Relaxed structures: ZnS

The amount of Cl in ZnS was varied, by putting it in place of one S atom (site 2 of 3) in cells of 36 and 12 atoms. In each cell the atoms and the lattice relaxed.

Cl substituting for S (site 2 of 3) in ZnS (P63mc), 5.56% Cl, relaxed in PBEsol (GPAW):
{"group": "P31m", "cell": {"a": 6.599, "c": 18.711}, "sites": [["Cl", "1a", 0, 0, 0.2101], ["S", "1a", 0, 0, 0.5422], ["S", "2b", "1/3", "2/3", 0.21], ["S", "2b", "1/3", "2/3", 0.5429], ["S", "3c", 0, 0.3317, 0.0397], ["S", "3c", 0, 0.3331, 0.7079], ["S", "3c", 0, 0.6638, 0.3766], ["S", "3c", 0, 0.6666, 0.8733], ["Zn", "1a", 0, 0, 0.3454], ["Zn", "1a", 0, 0, 0.6672], ["Zn", "2b", "1/3", "2/3", 0.3352], ["Zn", "2b", "1/3", "2/3", 0.6676], ["Zn", "3c", 0, 0.3332, 0.832], ["Zn", "3c", 0, 0.3562, 0.1623], ["Zn", "3c", 0, 0.6649, 0.9972], ["Zn", "3c", 0, 0.6656, 0.5024]]}

Cl substituting for S (site 2 of 3) in ZnS (P63mc), 16.7% Cl, spin-polarized, relaxed in PBEsol (GPAW):
12
Lattice="3.7853 0 0 -1.8926 -3.2781 0 0 0 -19.4995" pbc="T T T"
Zn 0 0 -19.2
S 0 0 -16.863
Zn 1.893 -1.093 -16.105
S 1.893 -1.093 -13.773
Zn 0 -2.185 -13.015
S 0 -2.185 -10.682
Zn 0 0 -9.918
S 0 0 -7.578
Zn 0 -2.185 -6.847
Cl 0 -2.185 -4.513
Zn 1.893 -1.093 -2.903
S 1.893 -1.093 -0.477
